Relaxed structures: HgAl2S4

In HgAl2S4, one Al atom in 10 (site 1 of 2) was replaced by Si or Cd. All runs used one cell of 35 atoms, in which the atoms and the lattice relaxed.

HgAl2S4 (I-4), relaxed in HSE06:
{"group": "I-4", "cell": {"a": 5.586, "c": 10.258}, "sites": [["Al", "2b", 0, 0, 0.5], ["Al", "2c", 0, 0.5, 0.25], ["Hg", "2a", 0, 0, 0], ["S", "8g", 0.2192, 0.7649, 0.3658]]}

Si substituting for Al (site 1 of 2) in HgAl2S4 (I-4), 1 in 10, relaxed in r2SCAN:
{"group": "I-4", "cell": {"a": 12.694, "c": 9.972}, "sites": [["Al", "2c", 0, 0.5, 0.25], ["Al", "8g", 0.101, 0.2977, 0.9972], ["Al", "8g", 0.1024, 0.8051, 0.7464], ["Hg", "2a", 0, 0, 0], ["Hg", "8g", 0.1022, 0.3111, 0.5018], ["S", "8g", 0.032, 0.6656, 0.8539], ["S", "8g", 0.0379, 0.1316, 0.6262], ["S", "8g", 0.0568, 0.1633, 0.1354], ["S", "8g", 0.0645, 0.6381, 0.3671], ["S", "8g", 0.239, 0.2576, 0.8637], ["Si", "2b", 0, 0, 0.5]]}

Si substituting for Al (site 1 of 2) in HgAl2S4 (I-4), 1 in 10, relaxed in PBEsol:
{"group": "I-4", "cell": {"a": 12.51, "c": 9.965}, "sites": [["Al", "2c", 0, 0.5, 0.25], ["Al", "8g", 0.1008, 0.2979, 0.9975], ["Al", "8g", 0.1029, 0.8046, 0.7471], ["Hg", "2a", 0, 0, 0], ["Hg", "8g", 0.1019, 0.3097, 0.5021], ["S", "8g", 0.0326, 0.6613, 0.8528], ["S", "8g", 0.0414, 0.1323, 0.6281], ["S", "8g", 0.0527, 0.1635, 0.1377], ["S", "8g", 0.0643, 0.6423, 0.3648], ["S", "8g", 0.2385, 0.2533, 0.8614], ["Si", "2b", 0, 0, 0.5]]}

Si substituting for Al (site 1 of 2) in HgAl2S4 (I-4), 1 in 10, relaxed in r2SCAN+D3(BJ)-ATM:
{"group": "I-4", "cell": {"a": 12.616, "c": 9.915}, "sites": [["Al", "2c", 0, 0.5, 0.25], ["Al", "8g", 0.101, 0.2977, 0.9973], ["Al", "8g", 0.1026, 0.8051, 0.7464], ["Hg", "2a", 0, 0, 0], ["Hg", "8g", 0.1021, 0.3109, 0.5026], ["S", "8g", 0.0316, 0.6644, 0.8528], ["S", "8g", 0.0393, 0.1315, 0.6271], ["S", "8g", 0.0554, 0.1636, 0.1367], ["S", "8g", 0.0647, 0.6395, 0.3662], ["S", "8g", 0.2386, 0.2561, 0.8626], ["Si", "2b", 0, 0, 0.5]]}

Si substituting for Al (site 1 of 2) in HgAl2S4 (I-4), 1 in 10, relaxed in HSE06:
{"group": "I-4", "cell": {"a": 12.701, "c": 10.008}, "sites": [["Al", "2c", 0, 0.5, 0.25], ["Al", "8g", 0.1007, 0.2979, 0.9972], ["Al", "8g", 0.1026, 0.8051, 0.7468], ["Hg", "2a", 0, 0, 0], ["Hg", "8g", 0.1022, 0.3102, 0.5009], ["S", "8g", 0.0333, 0.666, 0.8557], ["S", "8g", 0.037, 0.132, 0.6252], ["S", "8g", 0.0575, 0.1628, 0.1344], ["S", "8g", 0.0638, 0.6374, 0.3682], ["S", "8g", 0.2393, 0.2584, 0.8648], ["Si", "2b", 0, 0, 0.5]]}

Cd substituting for Al (site 1 of 2) in HgAl2S4 (I-4), 1 in 10, spin-polarized, relaxed in r2SCAN:
{"group": "I-4", "cell": {"a": 12.523, "c": 10.326}, "sites": [["Al", "2d", 0, 0.5, 0.75], ["Al", "8g", 0.0945, 0.7936, 0.2431], ["Al", "8g", 0.1017, 0.3014, 0.9967], ["Cd", "2b", 0, 0, 0.5], ["Hg", "2a", 0, 0, 0], ["Hg", "8g", 0.0944, 0.297, 0.5007], ["S", "8g", 0.0363, 0.6532, 0.126], ["S", "8g", 0.0514, 0.1477, 0.3467], ["S", "8g", 0.063, 0.6431, 0.6402], ["S", "8g", 0.0644, 0.1607, 0.8667], ["S", "8g", 0.2336, 0.7401, 0.3682]]}

Cd substituting for Al (site 1 of 2) in HgAl2S4 (I-4), 1 in 10, spin-polarized, relaxed in PBEsol:
{"group": "I-4", "cell": {"a": 12.344, "c": 10.289}, "sites": [["Al", "2d", 0, 0.5, 0.75], ["Al", "8g", 0.0945, 0.7944, 0.2441], ["Al", "8g", 0.1018, 0.3012, 0.9972], ["Cd", "2b", 0, 0, 0.5], ["Hg", "2a", 0, 0, 0], ["Hg", "8g", 0.0952, 0.2969, 0.4998], ["S", "8g", 0.0358, 0.6496, 0.1294], ["S", "8g", 0.0553, 0.1461, 0.3455], ["S", "8g", 0.0597, 0.1611, 0.8642], ["S", "8g", 0.0628, 0.647, 0.6413], ["S", "8g", 0.2385, 0.7401, 0.3656]]}

Cd substituting for Al (site 1 of 2) in HgAl2S4 (I-4), 1 in 10, spin-polarized, relaxed in r2SCAN+D3(BJ)-ATM:
{"group": "I-4", "cell": {"a": 12.43, "c": 10.288}, "sites": [["Al", "2d", 0, 0.5, 0.75], ["Al", "8g", 0.0944, 0.7938, 0.2432], ["Al", "8g", 0.1016, 0.3016, 0.9968], ["Cd", "2b", 0, 0, 0.5], ["Hg", "2a", 0, 0, 0], ["Hg", "8g", 0.0944, 0.2962, 0.5009], ["S", "8g", 0.0361, 0.6517, 0.1271], ["S", "8g", 0.0532, 0.1467, 0.3451], ["S", "8g", 0.0628, 0.1612, 0.8657], ["S", "8g", 0.0632, 0.6446, 0.6411], ["S", "8g", 0.235, 0.7398, 0.3672]]}

Cd substituting for Al (site 1 of 2) in HgAl2S4 (I-4), 1 in 10, spin-polarized, relaxed in HSE06:
{"group": "I-4", "cell": {"a": 12.555, "c": 10.342}, "sites": [["Al", "2d", 0, 0.5, 0.75], ["Al", "8g", 0.0944, 0.793, 0.2431], ["Al", "8g", 0.1019, 0.3012, 0.9965], ["Cd", "2b", 0, 0, 0.5], ["Hg", "2a", 0, 0, 0], ["Hg", "8g", 0.0951, 0.2986, 0.5012], ["S", "8g", 0.0363, 0.654, 0.1249], ["S", "8g", 0.0501, 0.1495, 0.3491], ["S", "8g", 0.0624, 0.6421, 0.6392], ["S", "8g", 0.0657, 0.1597, 0.8678], ["S", "8g", 0.233, 0.7404, 0.3687]]}
